Relaxed structures: Ti2Pd5

In Ti2Pd5, one Ti atom in 8 was replaced by Mn or Zr. All runs used one cell of 28 atoms, in which the atoms and the lattice relaxed.

Ti2Pd5 (P-1), relaxed in HSE06:
{"group": "P-1", "cell": {"a": 4.507, "b": 6.844, "c": 7.358, "alpha": 82.93, "beta": 89.92, "gamma": 70.87}, "sites": [["Pd", "2i", 0.0043, 0.4226, 0.1811], ["Pd", "2i", 0.1563, 0.2409, 0.5458], ["Pd", "2i", 0.2648, 0.9999, 0.2502], ["Pd", "2i", 0.3972, 0.7592, 0.9543], ["Pd", "2i", 0.4269, 0.577, 0.3189], ["Ti", "2i", 0.1376, 0.1809, 0.8943], ["Ti", "2i", 0.3183, 0.8189, 0.6057]]}

Mn substituting for Ti in Ti2Pd5 (P-1), 1 in 8, spin-polarized, relaxed in r2SCAN:
28
Lattice="-6.2598 -2.3237 0.0191 0.6186 4.7293 -7.1896 0.6592 -4.6722 -7.1483" pbc="T T T"
Pd -2.533 -1.451 -12.027
Ti -0.055 -0.844 -11.491
Pd -3.659 -3.747 -11.051
Pd -0.697 1.512 -10.462
Ti -4.284 -1.372 -10
Pd -1.814 -0.782 -9.44
Pd 0.779 3.314 -8.958
Pd -5.449 -3.659 -8.936
Pd -2.832 -3.133 -8.443
Pd -2.837 1.581 -8.446
Ti -0.332 -3.759 -7.932
Ti -0.375 0.941 -7.919
Pd -3.969 -0.841 -7.465
Pd -3.976 -5.535 -7.427
Pd -1.003 3.277 -6.868
Pd -0.981 -1.438 -6.839
Ti -4.594 -3.223 -6.396
Ti -4.618 1.484 -6.418
Pd -2.126 -3.844 -5.87
Pd -2.154 0.864 -5.89
Pd 0.483 -3.301 -5.359
Pd 0.467 1.387 -5.41
Pd -3.138 -1.488 -4.876
Ti -0.668 -0.863 -4.284
Pd -4.281 -3.787 -3.858
Pd -1.379 1.511 -3.312
Mn -5.009 -1.411 -2.827
Pd -2.453 -0.803 -2.281

Mn substituting for Ti in Ti2Pd5 (P-1), 1 in 8, spin-polarized, relaxed in PBEsol:
28
Lattice="-6.1769 -2.3222 -0.0059 0.5875 4.7118 -7.105 0.6234 -4.6724 -7.0759" pbc="T T T"
Pd -2.55 -1.487 -11.91
Ti -0.088 -0.834 -11.373
Pd -3.623 -3.797 -10.931
Pd -0.746 1.523 -10.355
Ti -4.276 -1.413 -9.909
Pd -1.821 -0.773 -9.352
Pd -5.407 -3.7 -8.866
Pd 0.741 3.285 -8.861
Pd -2.824 -3.12 -8.365
Pd -2.836 1.583 -8.365
Ti -0.338 -3.788 -7.863
Ti -0.389 0.906 -7.834
Pd -3.924 -5.516 -7.382
Pd -3.92 -0.827 -7.395
Pd -1.022 -1.467 -6.778
Pd -1.043 3.236 -6.802
Ti -4.564 -3.202 -6.351
Ti -4.588 1.496 -6.358
Pd -2.116 -3.865 -5.818
Pd -2.14 0.834 -5.832
Pd 0.459 -3.268 -5.308
Pd 0.447 1.418 -5.337
Pd -3.121 -1.513 -4.827
Ti -0.654 -0.831 -4.241
Pd -4.217 -3.802 -3.829
Pd -1.384 1.521 -3.28
Mn -4.962 -1.443 -2.816
Pd -2.443 -0.796 -2.271

Zr substituting for Ti in Ti2Pd5 (P-1), 1 in 8, relaxed in r2SCAN:
28
Lattice="-6.3163 -2.3593 0.0134 0.6453 4.7278 -7.2163 0.6433 -4.7044 -7.2009" pbc="T T T"
Pd -2.522 -1.494 -12.1
Ti -0.057 -0.9 -11.557
Pd -3.714 -3.745 -11.148
Pd -0.691 1.461 -10.51
Ti -4.32 -1.42 -10.051
Pd -1.84 -0.834 -9.5
Pd 0.791 -1.345 -8.999
Pd -5.501 0.923 -8.998
Pd -2.881 -3.203 -8.504
Pd -2.859 1.521 -8.487
Ti -0.384 0.931 -7.956
Ti -0.42 -3.783 -7.917
Pd -4.018 -0.896 -7.507
Pd -4.007 -5.57 -7.424
Pd -0.991 -1.449 -6.897
Pd -1.005 3.271 -6.907
Ti -4.65 1.451 -6.487
Ti -4.652 -3.249 -6.434
Pd -2.152 -3.855 -5.908
Pd -2.159 0.846 -5.912
Pd -5.832 -5.696 -5.375
Pd 0.467 1.404 -5.448
Pd -3.189 -1.503 -4.917
Ti -0.717 -0.949 -4.363
Pd -4.319 -3.855 -3.911
Pd -1.364 1.484 -3.311
Zr -4.989 -1.419 -2.826
Pd -2.412 -0.83 -2.3

Zr substituting for Ti in Ti2Pd5 (P-1), 1 in 8, relaxed in PBEsol:
28
Lattice="-6.2354 -2.3598 -0.0115 0.6108 4.7234 -7.1369 0.607 -4.7059 -7.1257" pbc="T T T"
Pd -2.544 -1.522 -11.985
Ti -0.089 -0.875 -11.439
Pd -3.675 -3.785 -11.033
Pd -0.749 1.487 -10.408
Ti -4.311 -1.455 -9.964
Pd -1.847 -0.816 -9.415
Pd 0.749 -1.382 -8.903
Pd -5.468 0.895 -8.925
Pd -2.878 -3.18 -8.422
Pd -2.853 1.533 -8.406
Ti -0.397 0.896 -7.877
Ti -0.435 -3.816 -7.836
Pd -3.957 -5.55 -7.367
Pd -3.967 -0.87 -7.44
Pd -1.036 -1.479 -6.841
Pd -1.048 3.24 -6.844
Ti -4.624 -3.226 -6.385
Ti -4.621 1.478 -6.428
Pd -2.144 -3.881 -5.852
Pd -2.149 0.822 -5.857
Pd 0.443 1.435 -5.388
Pd -5.778 -5.66 -5.345
Pd -3.167 -1.528 -4.881
Ti -0.719 -0.92 -4.329
Pd -4.251 -3.878 -3.879
Pd -1.383 1.506 -3.285
Zr -4.95 -1.454 -2.816
Pd -2.398 -0.808 -2.287

Zr substituting for Ti in Ti2Pd5 (P-1), 1 in 8, relaxed in HSE06:
28
Lattice="-6.461 -2.2539 0.1309 0.7694 4.5826 -7.3575 0.8 -4.5163 -7.3103" pbc="T T T"
Pd -2.352 -1.232 -12.231
Ti 0.107 -0.962 -11.755
Pd -3.689 -3.412 -11.297
Pd -0.447 1.3 -10.66
Ti -4.2 -1.196 -10.112
Pd -1.712 -0.904 -9.571
Pd 0.967 -1.145 -9.147
Pd -5.471 1.02 -9.043
Pd -2.8 -3.214 -8.612
Pd -2.815 1.394 -8.597
Ti -0.316 -3.49 -8.055
Ti -0.321 1.056 -8.095
Pd -4.055 -0.966 -7.571
Pd -4.042 -5.456 -7.446
Pd -0.831 3.311 -6.991
Pd -0.789 -1.233 -6.939
Ti -4.613 1.299 -6.52
Ti -4.602 -3.215 -6.426
Pd -2.083 -3.536 -5.97
Pd -2.123 0.991 -5.981
Pd 0.562 1.249 -5.553
Pd -5.855 -5.59 -5.339
Pd -3.2 -1.275 -4.92
Ti -0.689 -1.03 -4.399
Pd -4.435 -3.573 -3.904
Pd -1.275 1.324 -3.336
Zr -5.008 -1.2 -2.766
Pd -2.394 -0.939 -2.281
